CsTcF6 (R-3)

CsTcF6 was built from CsReF6 (R-3) by replacing Re by Tc.

How was it computed?
The geometry is from PBEsol (our DFT code, 500 eV cutoff) under symmetry constraints. Values from the machine-learned potential PET-OMat-S and OFR2 (VASP) follow a separate relaxation.

Computing times, on virtual CPUs of a shared Intel Xeon server
Method | k-points | One run
PBEsol (our DFT code) | 8×8×8 | 97 s on 1 CPU
r2SCAN (our DFT code) | 8×8×8 | 69 s on 1 CPU
OFR2 (VASP) | 8×8×8 | not given
HSE06 (VASP) | 4×4×4 | not given
PET-OMat-S | n/a | under 1 s on 1 CPU
PBEsol+DMFT (w2dynamics) | 6×6×6 | not given
One run is the wall time to compute the 8-atom cell from scratch, at fixed geometry with those k-points, plus any analysis of its bands, orbitals and charges, which differs between methods. DMFT's k-points and times are for primitive cells, which can have fewer atoms, and one run covers its bands and all the iterations of its loop.

OFR2 is an orbital-free form of r2SCAN, made for metals, which takes the density's Laplacian in place of the kinetic energy density. The density of states is a broadened average over interpolated bands, and can be 20% or more from the value at the Fermi level itself.

Where are the atoms?
data_CsTcF6
_symmetry_space_group_name_H-M 'R-3'
_symmetry_Int_Tables_number 148
_cell_length_a 8.012
_cell_length_b 8.012
_cell_length_c 7.998
_cell_angle_alpha 90
_cell_angle_beta 90
_cell_angle_gamma 120
loop_
_atom_site_label
_atom_site_fract_x
_atom_site_fract_y
_atom_site_fract_z
F1 0.2191 0.1159 0.3628
Cs1 0 0 0
Tc1 0 0 0.5

What is known of its stability?
At 0 K, PBEsol finds a vibration that is very soft or unstable.

What does the calculation predict?
Property | Method and value
Formation energy (eV/atom) | PBEsol gives −2.324, OFR2 gives −2.309
Volume per atom (Å³) | PBEsol gives 18.52, PET-OMat-S gives 19.64, OFR2 gives 17.50
Bulk modulus (GPa) | PET-OMat-S gives 4
Density of states at E_F (states/eV per atom) | PBEsol gives 2.01, OFR2 gives 1.99
Highest phonon at Γ (cm⁻¹) | PBEsol gives 651, PET-OMat-S gives 618

It has no band gap in PBEsol, and the states at the Fermi level are mainly Tc d and F p. The hybrid HSE06 in our DFT code has no result, as its electronic state failed the program's own checks. Dynamical mean-field theory (PBEsol+DMFT in w2dynamics; U = 4.2 eV and J = 0.58 eV on Tc d; a static U of 12 eV on F p) describes the paramagnet at 600 K. Such results depend on U and J, and some true Mott insulators stay metals. The paramagnet is a bad metal, in which d electrons of Tc scatter too strongly to form quasiparticles, so it has no mass enhancement. It has unscreened d moments of up to 1.8 μB.